Computed properties of AuBiCr2O6 (Pmm2)

This crystal was built from AuBiV2O6 (Pmm2; itself made from PbTiO3 by substitution) by replacing V by Cr.

PBEsol: plane-wave DFT (VASP), gave the structure

Computing times, on virtual CPUs of a shared server
Method | k-points | One run
PBEsol (VASP) | 10×5×7 | 4.3 min on 12 CPUs
One run is the wall time to compute the 10-atom cell from scratch, at fixed geometry with those k-points, plus any analysis of its bands, orbitals and charges, which differs between methods.

A machine-learned potential finds that this structure, once disturbed, distorts and gains at least 49 meV per atom. The density of states is a broadened average over interpolated bands, and can be 20% or more from the value at the Fermi level itself. PBEsol often misses the gap of magnetic compounds like this one. The spins were started parallel, and another order may lie lower.

The crystal is orthorhombic (Pmm2). Its primitive cell in POSCAR format:
AuBiCr2O6
1.0
3.3964 0 0
0 7.4048 0
0 0 4.8004
O Cr Au Bi
6 2 1 1
Direct
0.5 0 0.2812
0 0.228 0.5586
0.5 0.3091 0.0586
0.5 0.5 0.5329
0 0.772 0.5586
0.5 0.6909 0.0586
0.5 0.2364 0.4022
0.5 0.7636 0.4022
0 0 0.9092
0 0.5 0.8573

Method | Formation energy (eV/atom) | Spin moment per atom (μB) | Volume per atom (Å³) | Density of states at E_F (states/eV per atom)
PBEsol | −1.282 | 0.40 | 12.07 | 0.34

It has no band gap in PBEsol, and the states at the Fermi level are mainly Cr d. The machine-learned potential SevenNet-l3i5 has no result, as it relaxes the crystal to another structure.